Relaxed structures: Sn2CdS3

In Sn2CdS3, a fraction x of the S atoms was replaced by Te. Every composition used one cell of 12 atoms with 6 of these sites, and the atoms and the lattice relaxed.

Sn2CdS3 (I4/mmm), relaxed in r2SCAN+SOC (our DFT code):
{"group": "I4/mmm", "cell": {"a": 4.074, "c": 17.165}, "sites": [["Cd", "2b", 0, 0, 0.5], ["S", "2a", 0, 0, 0], ["S", "4e", 0, 0, 0.3493], ["Sn", "4e", 0, 0, 0.1573]]}

Sn2CdS3 (I4/mmm), relaxed in HSE06 (our DFT code):
{"group": "I4/mmm", "cell": {"a": 4.082, "c": 17.183}, "sites": [["Cd", "2b", 0, 0, 0.5], ["S", "2a", 0, 0, 0], ["S", "4e", 0, 0, 0.35], ["Sn", "4e", 0, 0, 0.1566]]}

Sn2CdS3 (I4/mmm), relaxed in HISS (our DFT code):
{"group": "I4/mmm", "cell": {"a": 4.076, "c": 17.215}, "sites": [["Cd", "2b", 0, 0, 0.5], ["S", "2a", 0, 0, 0], ["S", "4e", 0, 0, 0.3522], ["Sn", "4e", 0, 0, 0.1552]]}

Sn2CdS3 (I4/mmm), relaxed in LDA (SIESTA):
{"group": "I4/mmm", "cell": {"a": 3.987, "c": 16.692}, "sites": [["Cd", "2b", 0, 0, 0.5], ["S", "2a", 0, 0, 0], ["S", "4e", 0, 0, 0.343], ["Sn", "4e", 0, 0, 0.1626]]}

Sn2CdTeS2 (Cmcm), unstable to distortion according to a learned potential, relaxed in PBEsol (our DFT code):
{"group": "Cmcm", "cell": {"a": 5.981, "b": 17.088, "c": 5.965}, "sites": [["Cd", "4c", 0, 0.258, 0.25], ["S", "4c", 0, 0.2546, 0.75], ["S", "4c", 0, 0.4071, 0.25], ["Sn", "4c", 0, 0.0991, 0.75], ["Sn", "4c", 0, 0.4114, 0.75], ["Te", "4c", 0, 0.09, 0.25]]}

Sn2CdTeS2 (Cmcm), unstable to distortion according to a learned potential, relaxed in r2SCAN+SOC (our DFT code):
{"group": "Cmcm", "cell": {"a": 6.075, "b": 17.405, "c": 6.06}, "sites": [["Cd", "4c", 0, 0.2563, 0.25], ["S", "4c", 0, 0.2538, 0.75], ["S", "4c", 0, 0.4015, 0.25], ["Sn", "4c", 0, 0.1008, 0.75], ["Sn", "4c", 0, 0.406, 0.75], ["Te", "4c", 0, 0.0916, 0.25]]}

Sn2CdTeS2 (Cmcm), unstable to distortion according to a learned potential, relaxed in HSE06 (our DFT code):
{"group": "Cmcm", "cell": {"a": 6.096, "b": 17.37, "c": 6.081}, "sites": [["Cd", "4c", 0, 0.2566, 0.25], ["S", "4c", 0, 0.2538, 0.75], ["S", "4c", 0, 0.4011, 0.25], ["Sn", "4c", 0, 0.1012, 0.75], ["Sn", "4c", 0, 0.406, 0.75], ["Te", "4c", 0, 0.0927, 0.25]]}

Sn2CdTeS2 (Cmcm), unstable to distortion according to a learned potential, relaxed in HISS (our DFT code):
{"group": "Cmcm", "cell": {"a": 6.089, "b": 17.356, "c": 6.074}, "sites": [["Cd", "4c", 0, 0.2561, 0.25], ["S", "4c", 0, 0.2537, 0.75], ["S", "4c", 0, 0.3994, 0.25], ["Sn", "4c", 0, 0.102, 0.75], ["Sn", "4c", 0, 0.4048, 0.75], ["Te", "4c", 0, 0.0936, 0.25]]}

Sn2CdTeS2 (Cmcm), unstable to distortion according to a learned potential, relaxed in LDA (SIESTA):
{"group": "Cmcm", "cell": {"a": 5.912, "b": 17.026, "c": 5.899}, "sites": [["Cd", "4c", 0, 0.2584, 0.25], ["S", "4c", 0, 0.2553, 0.75], ["S", "4c", 0, 0.4085, 0.25], ["Sn", "4c", 0, 0.0988, 0.75], ["Sn", "4c", 0, 0.4144, 0.75], ["Te", "4c", 0, 0.0897, 0.25]]}

Sn4Cd2Te3S3 (Amm2), unstable to distortion according to a learned potential, relaxed in PBEsol (our DFT code):
{"group": "Amm2", "cell": {"a": 5.998, "b": 5.995, "c": 17.586}, "sites": [["Cd", "2a", 0, 0, 0.779], ["Cd", "2b", 0.5, 0, 0.3042], ["S", "2a", 0, 0, 0.6302], ["S", "2b", 0.5, 0, 0.4534], ["S", "2b", 0.5, 0, 0.7882], ["Sn", "2a", 0, 0, 0.1249], ["Sn", "2a", 0, 0, 0.4682], ["Sn", "2b", 0.5, 0, 0.6348], ["Sn", "2b", 0.5, 0, 0.9439], ["Te", "2a", 0, 0, 0.2952], ["Te", "2a", 0, 0, 0.948], ["Te", "2b", 0.5, 0, 0.1314]]}

Sn4Cd2Te3S3 (Amm2), unstable to distortion according to a learned potential, relaxed in r2SCAN+SOC (our DFT code):
{"group": "Amm2", "cell": {"a": 6.086, "b": 6.082, "c": 17.85}, "sites": [["Cd", "2a", 0, 0, 0.7804], ["Cd", "2b", 0.5, 0, 0.3018], ["S", "2a", 0, 0, 0.6341], ["S", "2b", 0.5, 0, 0.4475], ["S", "2b", 0.5, 0, 0.7882], ["Sn", "2a", 0, 0, 0.1263], ["Sn", "2a", 0, 0, 0.466], ["Sn", "2b", 0.5, 0, 0.6393], ["Sn", "2b", 0.5, 0, 0.942], ["Te", "2a", 0, 0, 0.2956], ["Te", "2a", 0, 0, 0.9487], ["Te", "2b", 0.5, 0, 0.1313]]}

Sn4Cd2Te3S3 (Amm2), unstable to distortion according to a learned potential, relaxed in HSE06 (our DFT code):
{"group": "Amm2", "cell": {"a": 6.091, "b": 6.086, "c": 17.814}, "sites": [["Cd", "2a", 0, 0, 0.7799], ["Cd", "2b", 0.5, 0, 0.3023], ["S", "2a", 0, 0, 0.6341], ["S", "2b", 0.5, 0, 0.4477], ["S", "2b", 0.5, 0, 0.7883], ["Sn", "2a", 0, 0, 0.1262], ["Sn", "2a", 0, 0, 0.4658], ["Sn", "2b", 0.5, 0, 0.6392], ["Sn", "2b", 0.5, 0, 0.9419], ["Te", "2a", 0, 0, 0.2957], ["Te", "2a", 0, 0, 0.9478], ["Te", "2b", 0.5, 0, 0.1323]]}

Sn4Cd2Te3S3 (Amm2), unstable to distortion according to a learned potential, relaxed in HISS (our DFT code):
{"group": "Amm2", "cell": {"a": 6.084, "b": 6.08, "c": 17.781}, "sites": [["Cd", "2a", 0, 0, 0.3845], ["Cd", "2b", 0.5, 0, 0.8636], ["S", "2a", 0, 0, 0.5288], ["S", "2a", 0, 0, 0.8715], ["S", "2b", 0.5, 0, 0.7191], ["Sn", "2a", 0, 0, 0.0241], ["Sn", "2a", 0, 0, 0.7233], ["Sn", "2b", 0.5, 0, 0.2099], ["Sn", "2b", 0.5, 0, 0.5477], ["Te", "2a", 0, 0, 0.2162], ["Te", "2b", 0.5, 0, 0.031], ["Te", "2b", 0.5, 0, 0.3791]]}

Sn4Cd2Te3S3 (Amm2), unstable to distortion according to a learned potential, relaxed in LDA (SIESTA):
{"group": "Amm2", "cell": {"a": 5.94, "b": 5.937, "c": 17.508}, "sites": [["Cd", "2a", 0, 0, 0.7786], ["Cd", "2b", 0.5, 0, 0.305], ["S", "2a", 0, 0, 0.6301], ["S", "2b", 0.5, 0, 0.4551], ["S", "2b", 0.5, 0, 0.7883], ["Sn", "2a", 0, 0, 0.1242], ["Sn", "2a", 0, 0, 0.4688], ["Sn", "2b", 0.5, 0, 0.6328], ["Sn", "2b", 0.5, 0, 0.9445], ["Te", "2a", 0, 0, 0.295], ["Te", "2a", 0, 0, 0.947], ["Te", "2b", 0.5, 0, 0.132]]}

Sn4Cd2Te5S (Cmmm), unstable to distortion according to a learned potential, relaxed in PBEsol (our DFT code):
{"group": "Cmmm", "cell": {"a": 6.187, "b": 18.076, "c": 6.193}, "sites": [["Cd", "2a", 0, 0, 0], ["Cd", "2c", 0, 0.5, 0.5], ["S", "2b", 0, 0.5, 0], ["Sn", "4i", 0, 0.3519, 0], ["Sn", "4j", 0, 0.166, 0.5], ["Te", "2d", 0, 0, 0.5], ["Te", "4i", 0, 0.1617, 0], ["Te", "4j", 0, 0.3395, 0.5]]}

Sn4Cd2Te5S (Cmmm), unstable to distortion according to a learned potential, relaxed in r2SCAN+SOC (our DFT code):
{"group": "Cmmm", "cell": {"a": 6.282, "b": 18.342, "c": 6.289}, "sites": [["Cd", "2a", 0, 0, 0], ["Cd", "2c", 0, 0.5, 0.5], ["S", "2b", 0, 0.5, 0], ["Sn", "4i", 0, 0.3548, 0], ["Sn", "4j", 0, 0.1646, 0.5], ["Te", "2d", 0, 0, 0.5], ["Te", "4i", 0, 0.1589, 0], ["Te", "4j", 0, 0.3407, 0.5]]}

Sn4Cd2Te5S (Cmmm), unstable to distortion according to a learned potential, relaxed in HSE06 (our DFT code):
{"group": "Cmmm", "cell": {"a": 6.282, "b": 18.29, "c": 6.288}, "sites": [["Cd", "2a", 0, 0, 0], ["Cd", "2c", 0, 0.5, 0.5], ["S", "2b", 0, 0.5, 0], ["Sn", "4i", 0, 0.3545, 0], ["Sn", "4j", 0, 0.1646, 0.5], ["Te", "2d", 0, 0, 0.5], ["Te", "4i", 0, 0.1588, 0], ["Te", "4j", 0, 0.3411, 0.5]]}

Sn4Cd2Te5S (Cmmm), unstable to distortion according to a learned potential, relaxed in HISS (our DFT code):
{"group": "Cmmm", "cell": {"a": 6.276, "b": 18.244, "c": 6.283}, "sites": [["Cd", "2b", 0, 0.5, 0], ["Cd", "2d", 0, 0, 0.5], ["S", "2c", 0, 0.5, 0.5], ["Sn", "4i", 0, 0.1641, 0], ["Sn", "4j", 0, 0.3552, 0.5], ["Te", "2a", 0, 0, 0], ["Te", "4i", 0, 0.3419, 0], ["Te", "4j", 0, 0.1578, 0.5]]}

Sn4Cd2Te5S (Cmmm), unstable to distortion according to a learned potential, relaxed in LDA (SIESTA):
{"group": "Cmmm", "cell": {"a": 6.127, "b": 17.986, "c": 6.133}, "sites": [["Cd", "2a", 0, 0, 0], ["Cd", "2c", 0, 0.5, 0.5], ["S", "2b", 0, 0.5, 0], ["Sn", "4i", 0, 0.3509, 0], ["Sn", "4j", 0, 0.167, 0.5], ["Te", "2d", 0, 0, 0.5], ["Te", "4i", 0, 0.163, 0], ["Te", "4j", 0, 0.3394, 0.5]]}

Sn2CdTe3 (Fmmm), relaxed in r2SCAN (our DFT code):
{"group": "Fmmm", "cell": {"a": 6.292, "b": 6.293, "c": 18.719}, "sites": [["Cd", "4b", 0, 0, 0.5], ["Sn", "8i", 0, 0, 0.1648], ["Te", "4a", 0, 0, 0], ["Te", "8i", 0, 0, 0.3376]]}

Sn2CdTe3 (Fmmm), relaxed in PBEsol (our DFT code):
{"group": "Fmmm", "cell": {"a": 6.199, "b": 6.206, "c": 18.492}, "sites": [["Cd", "4b", 0, 0, 0.5], ["Sn", "8i", 0, 0, 0.1658], ["Te", "4a", 0, 0, 0], ["Te", "8i", 0, 0, 0.3369]]}

Sn2CdTe3 (Fmmm), relaxed in r2SCAN+SOC (our DFT code):
{"group": "Fmmm", "cell": {"a": 6.29, "b": 6.293, "c": 18.724}, "sites": [["Cd", "4b", 0, 0, 0.5], ["Sn", "8i", 0, 0, 0.1649], ["Te", "4a", 0, 0, 0], ["Te", "8i", 0, 0, 0.3375]]}

Sn2CdTe3 (Fmmm), relaxed in HSE06 (our DFT code):
{"group": "Fmmm", "cell": {"a": 6.286, "b": 6.289, "c": 18.668}, "sites": [["Cd", "4a", 0, 0, 0], ["Sn", "8i", 0, 0, 0.3354], ["Te", "4b", 0, 0, 0.5], ["Te", "8i", 0, 0, 0.1619]]}

Sn2CdTe3 (Fmmm), relaxed in HISS (our DFT code):
{"group": "Fmmm", "cell": {"a": 6.281, "b": 6.282, "c": 18.616}, "sites": [["Cd", "4a", 0, 0, 0], ["Sn", "8i", 0, 0, 0.336], ["Te", "4b", 0, 0, 0.5], ["Te", "8i", 0, 0, 0.1612]]}

Sn2CdTe3 (Fmmm), relaxed in LDA (SIESTA):
{"group": "Fmmm", "cell": {"a": 6.153, "b": 6.155, "c": 18.367}, "sites": [["Cd", "4b", 0, 0, 0.5], ["Sn", "8i", 0, 0, 0.166], ["Te", "4a", 0, 0, 0], ["Te", "8i", 0, 0, 0.3378]]}
